Crystal record: Cu3SbTe4 (Pmm2)

This crystal was built from Cu3SbTe4 (I-42m) by rearranging the Cu and Sb atoms into a pattern of space group Aem2.

The geometry is from PBEsol (VASP, 500 eV cutoff) under symmetry constraints. Single-point runs followed with the hybrid HSE06 (VASP). Values from the machine-learned potential PET-OMat-S follow a separate relaxation.

Computing times, on virtual CPUs of a shared Intel Xeon server
Method | k-points | One run
PBEsol (VASP) | 5×5×4 | not given
r2SCAN (GPAW) | 5×5×4 | 19 min on 8 CPUs
v2-sregTM (VASP) | 5×5×4 | not given
HSE06 (VASP) | 6×6×4 | not given
PET-OMat-S | n/a | under 1 s on 1 CPU
One run is the wall time to compute the 16-atom cell from scratch, at fixed geometry with those k-points, plus any analysis of its bands, orbitals and charges, which differs between methods. HSE06 (VASP) takes its exact exchange from every second k-point along each axis.

HSE06 tends to make a metal's bands too wide and its moments too large, so a GGA is often nearer to measurement. The density of states is a broadened average over interpolated bands, and can be 20% or more from the value at the Fermi level itself.

data_Cu3SbTe4
_symmetry_space_group_name_H-M 'Pmm2'
_symmetry_Int_Tables_number 25
_cell_length_a 4.231
_cell_length_b 8.635
_cell_length_c 5.976
_cell_angle_alpha 90
_cell_angle_beta 90
_cell_angle_gamma 90
loop_
_atom_site_label
_atom_site_fract_x
_atom_site_fract_y
_atom_site_fract_z
Cu1 0 0.2645 0.997
Cu2 0.5 0.5 0.5165
Sb1 0.5 0 0.4769
Te1 0 0 0.8129
Te2 0 0.5 0.7484
Te3 0.5 0.2859 0.2257

Formation energy (eV/atom): PBEsol gives 0.021, PET-OMat-S gives −0.032
Volume per atom (Å³): PBEsol gives 27.29, PET-OMat-S gives 28.55
Bulk modulus (GPa): PET-OMat-S gives 48
Density of states within 0.4 eV of E_F (states/eV per atom): PBEsol gives 0.48, HSE06 gives 0.32

It has no band gap in PBEsol, and the states at the Fermi level are mainly Te p and Cu d. It has none in HSE06 either.

At 0 K, PET-OMat-S finds no imaginary vibration at the zone centre. In PBEsol another ordering, of space group Fmm2, lies 38 meV/atom lower.